Relaxed structures: PbCdSSe

In PbCdSSe, one Cd atom in 9 was replaced by Ag, Tl or Bi. All runs used one cell of 36 atoms, in which the atoms and the lattice relaxed.

PbCdSSe (P3m1), relaxed in rev-vdW-DF2 (VASP):
{"group": "P3m1", "cell": {"a": 4.07, "c": 6.987}, "sites": [["Cd", "1c", "2/3", "1/3", 0.9757], ["Pb", "1c", "2/3", "1/3", 0.4609], ["S", "1b", "1/3", "2/3", 0.1843], ["Se", "1a", 0, 0, 0.7375]]}

Ag substituting for Cd in PbCdSSe (P3m1), 1 in 9, relaxed in rev-vdW-DF2 (VASP):
{"group": "R3m", "cell": {"a": 12.177, "c": 20.901}, "sites": [["Ag", "3a", 0, 0, 0.7694], ["Cd", "3a", 0, 0, 0.1003], ["Cd", "3a", 0, 0, 0.439], ["Cd", "18c", 0.0007, 0.3326, 0.7696], ["Pb", "3a", 0, 0, 0.2642], ["Pb", "3a", 0, 0, 0.6031], ["Pb", "3a", 0, 0, 0.9237], ["Pb", "18c", 0.0002, 0.3319, 0.265], ["S", "9b", 0.1086, 0.5543, 0.5074], ["S", "9b", 0.1095, 0.5548, 0.1725], ["S", "9b", 0.1108, 0.2216, 0.1722], ["Se", "9b", 0.2216, 0.1108, 0.3571], ["Se", "9b", 0.2219, 0.1109, 0.6907], ["Se", "9b", 0.2221, 0.4442, 0.6896]]}

Tl substituting for Cd in PbCdSSe (P3m1), 1 in 9, relaxed in rev-vdW-DF2 (VASP):
{"group": "R3m", "cell": {"a": 12.187, "c": 21.202}, "sites": [["Cd", "3a", 0, 0, 0.1031], ["Cd", "3a", 0, 0, 0.4372], ["Cd", "18c", 0.0001, 0.3332, 0.1025], ["Pb", "3a", 0, 0, 0.2645], ["Pb", "3a", 0, 0, 0.5989], ["Pb", "3a", 0, 0, 0.9324], ["Pb", "18c", 0.0005, 0.3312, 0.2643], ["S", "9b", 0.0976, 0.5488, 0.5133], ["S", "9b", 0.1079, 0.5539, 0.1698], ["S", "9b", 0.111, 0.5555, 0.8388], ["Se", "9b", 0.2207, 0.4414, 0.3539], ["Se", "9b", 0.2219, 0.4438, 0.6905], ["Se", "9b", 0.2221, 0.111, 0.3559], ["Tl", "3a", 0, 0, 0.7716]]}

Bi substituting for Cd in PbCdSSe (P3m1), 1 in 9, spin-polarized, relaxed in rev-vdW-DF2 (VASP):
{"group": "R3m", "cell": {"a": 12.21, "c": 21.263}, "sites": [["Bi", "3a", 0, 0, 0.1033], ["Cd", "3a", 0, 0, 0.4379], ["Cd", "3a", 0, 0, 0.7671], ["Cd", "18c", 0.0042, 0.334, 0.436], ["Pb", "3a", 0, 0, 0.272], ["Pb", "3a", 0, 0, 0.5976], ["Pb", "3a", 0, 0, 0.9254], ["Pb", "18c", 0.0002, 0.3329, 0.2639], ["S", "9b", 0.1045, 0.5522, 0.8422], ["S", "9b", 0.1109, 0.5555, 0.5054], ["S", "9b", 0.111, 0.5555, 0.1729], ["Se", "9b", 0.2215, 0.443, 0.6903], ["Se", "9b", 0.2216, 0.4431, 0.0241], ["Se", "9b", 0.2221, 0.1111, 0.6892]]}
